Li3AgI4 (Pc)

This crystal was derived from Li3AgI4 (I-42m) by rearranging the Li and Ag atoms into a pattern of space group Pc.

How was it computed?
The geometry is from HSE06 (420 eV cutoff) under symmetry constraints. Values from r2SCAN and the machine-learned potential MACE-MPA-0 follow a separate relaxation.

Computing times, on virtual CPUs of a shared AMD EPYC server
Method | k-points | One run
HSE06 | 4×4×3 | 2.2 min on 6 CPUs
r2SCAN | 4×4×3 | 2.9 min on 2 CPUs
r2SCAN+D3(BJ)-ATM | 4×4×3 | 59 s on 2 CPUs
DSH | 2×2×2 | 1.8 min on 2 CPUs
MACE-MPA-0 | n/a | under 1 s on 1 CPU
One run is the wall time to compute the 16-atom cell from scratch, at fixed geometry with those k-points, plus any analysis of its bands, orbitals and charges, which differs between methods. One run of DSH leaves out the run for its permittivity.

Spin-orbit coupling is left out of the properties listed below, though the crystal holds I. The formation energy's elemental references include the I2 molecule.

What does the calculation predict?
Property | HSE06 | r2SCAN | MACE-MPA-0
Band gap (eV) | 4.14 | 3.55 | n/a
Formation energy (eV/atom) | −1.192 | −1.239 | −1.119
Volume per atom (Å³) | 33.64 | 33.53 | 34.60
Bulk modulus (GPa) | n/a | n/a | 15

In HSE06 the gap is direct in this ordered cell. The hybrid DSH in a DFT program disagrees on the band gap, giving 5.58 eV.

What is known of its stability?
At 0 K, PBEsol in a DFT program finds no imaginary vibration at the zone centre.

Where are the atoms?
The crystal is monoclinic (Pc). Its primitive cell in POSCAR format:
Li3AgI4
1.0
-3.2324 3.2324 -6.4658
3.2223 -3.2223 -6.4558
-6.4541 -6.4541 0
Li Ag I
6 2 8
Direct
0.0002 0.9973 0.9988
0.4997 0.5029 0.5014
0.5002 0.9973 0.7512
0.9997 0.5029 0.2486
0.9989 0.5013 0.7521
0.4989 0.5013 0.9979
0.5007 0.999 0.2462
0.0007 0.999 0.5038
0.6296 0.1284 0.9919
0.1278 0.615 0.5007
0.6258 0.6254 0.7501
0.1172 0.1307 0.244
0.1258 0.6254 0.9999
0.6172 0.1307 0.506
0.1296 0.1284 0.7581
0.6278 0.615 0.2493